Computed properties of Hf4GeAlC2 (P-6m2)

This crystal was modelled from Zr4GaAlC2 (P-6m2; itself made from Ti2AlC by substitution) by replacing Ga by Ge, then replacing Zr by Hf.

Method
VASP relaxed the cell in PBE, with PBE PAW potentials (C, Al, Ge_d, Hf_pv), a 520 eV cutoff, Gaussian smearing of 0.1 eV. A copy was also relaxed with the machine-learned potential SevenNet-l3i5.

Computing times, on virtual CPUs of a shared server
Method | k-points | One run
PBE (VASP) | 13×13×3 | 2.6 min on 1 CPU
SevenNet-l3i5 | n/a | under 1 s on 1 CPU
One run is the wall time to compute the 8-atom cell from scratch, at fixed geometry with those k-points, plus any analysis of its bands, orbitals and charges, which differs between methods.

The density of states is a broadened average over interpolated bands, and can be 20% or more from the value at the Fermi level itself. The formation energy's elemental references include diamond-cubic C.

Structure
data_Hf4GeAlC2
_symmetry_space_group_name_H-M 'P-6m2'
_symmetry_Int_Tables_number 187
_cell_length_a 3.287
_cell_length_b 3.287
_cell_length_c 13.973
_cell_angle_alpha 90
_cell_angle_beta 90
_cell_angle_gamma 120
loop_
_atom_site_label
_atom_site_fract_x
_atom_site_fract_y
_atom_site_fract_z
C1 0.3333 0.6667 0.2438
Al1 0.6667 0.3333 0.5
Ge1 0 0 0
Hf1 0.6667 0.3333 0.1548
Hf2 0 0 0.3335

Properties
Property | PBE | SevenNet-l3i5
Formation energy (eV/atom) | −0.797 | −0.811
Volume per atom (Å³) | 16.34 | 16.49
Bulk modulus (GPa) | n/a | 138
Density of states at E_F (states/eV per atom) | 0.37 | n/a

It has no band gap in PBE, and the states at the Fermi level are mainly Hf d.

Stability
At 0 K, SevenNet-l3i5 finds no imaginary vibration in a supercell of 32 atoms.